HfTiCN (P3m1)

This crystal was derived from HfTiN2 (P-6m2; itself made from HfN by substitution) by making a 1 + 1 superlattice of N and C (0001) planes.

VASP relaxed the cell in LDA, with PBE PAW potentials (C, N, Ti_sv, Hf_pv), a 520 eV cutoff, Gaussian smearing of 0.1 eV. That geometry also served for SCAN (VASP). A copy was also relaxed with the machine-learned potential MACE-MPA-0.

Computing times, on virtual CPUs of a shared server
Method | k-points | One run
LDA (VASP) | 14×14×7 | 78 s on 1 CPU
SCAN (VASP) | 14×14×7 | 3.4 min on 2 CPUs
MACE-MPA-0 | n/a | under 1 s on 1 CPU
One run is the wall time to compute the 4-atom cell from scratch, at fixed geometry with those k-points, plus any analysis of its bands, orbitals and charges, which differs between methods.

The formation energy's elemental references include diamond-cubic C. The density of states is a broadened average over interpolated bands, and can be 20% or more from the value at the Fermi level itself.

The crystal is trigonal, P3m1 (No. 156), with a = 3.052 Å, c = 5.234 Å. Its sites are C 1a (0, 0, 0.737); N 1a (0, 0, 0.261); Ti 1c (2/3, 1/3, 0.504); Hf 1b (1/3, 2/3, 0.998).

Property | LDA | MACE-MPA-0 | SCAN
Formation energy (eV/atom) | −1.386 | −1.263 | n/a
Volume per atom (Å³) | 10.56 | 11.13 | n/a
Bulk modulus (GPa) | n/a | 231 | n/a
Density of states within 0.4 eV of E_F (states/eV per atom) | 0.38 | n/a | 0.33

It has no band gap in LDA, and the states at the Fermi level are mainly Ti d and Hf d.

At 0 K, MACE-MPA-0 finds no imaginary vibration in a supercell of 32 atoms.